Cubic ScPtCuAl from first principles

ScPtCuAl was derived from ScPtCuIn (F-43m) by replacing In by Ga, then replacing Ga by Al.

Method
The geometry is from r2SCAN (our DFT code, 500 eV cutoff) under symmetry constraints. Single-point runs followed with the hybrid HSE06 (our DFT code) and RPA@r2SCAN (VASP). Values from PBEsol (our DFT code) follow a separate relaxation.

Computing times, on virtual CPUs of a shared Intel Xeon server
Method | k-points | One run
r2SCAN (our DFT code) | 10×10×10 | 77 s on 1 CPU
r2SCAN (VASP) | 10×10×10 | not given
PBEsol (our DFT code) | 10×10×10 | 63 s on 1 CPU
OFR2 (VASP) | 10×10×10 | not given
r2SCAN+D3(BJ)-ATM (our DFT code) | 10×10×10 | 51 s on 1 CPU
HSE06 (our DFT code) | 8×8×8 | 2.1 min on 2 CPUs
HSE12s (our DFT code) | 8×8×8 | 4.3 min on 2 CPUs
RPA@r2SCAN (VASP) | n/a | not given
One run is the wall time to compute the 4-atom cell from scratch, at fixed geometry with those k-points, plus any analysis of its bands, orbitals and charges, which differs between methods. The RPA's time for a cell covers about twenty starts of its program, on the primitive cell and several k-meshes, which count as one run.

The RPA's numerical error is about 5 meV per atom in a crystal with a clear gap and 15 in one without, or at times three times that, so it doesn't resolve smaller differences. HSE06 tends to make a metal's bands too wide and its moments too large, so a GGA is often nearer to measurement. The density of states is a broadened average over interpolated bands, and can be 20% or more from the value at the Fermi level itself.

Structure
data_ScPtCuAl
_symmetry_space_group_name_H-M 'F-43m'
_symmetry_Int_Tables_number 216
_cell_length_a 6.265
_cell_length_b 6.265
_cell_length_c 6.265
_cell_angle_alpha 90
_cell_angle_beta 90
_cell_angle_gamma 90
loop_
_atom_site_label
_atom_site_fract_x
_atom_site_fract_y
_atom_site_fract_z
Sc1 0 0 0
Cu1 0.25 0.25 0.75
Al1 0 0 0.5
Pt1 0.25 0.25 0.25

Properties
Formation energy (eV/atom): r2SCAN gives −0.867, PBEsol gives −0.812, RPA@r2SCAN gives −0.820
Volume per atom (Å³): r2SCAN gives 15.37, PBEsol gives 15.14
Bulk modulus (GPa): PBEsol gives 146
Density of states at E_F (states/eV per atom): r2SCAN gives 0.44, HSE06 gives 0.38, PBEsol gives 0.47
Shear modulus (GPa): PBEsol gives 40
Debye temperature from elasticity (K): PBEsol gives 284
Highest phonon at Γ (cm⁻¹): PBEsol gives 285

It has no band gap in r2SCAN. It has none in HSE06 or HSE12s either. The machine-learned potential PET-OMat-S disagrees on the shear modulus, giving 24 GPa.

Stability
At 0 K, PBEsol finds no imaginary vibration at the zone centre.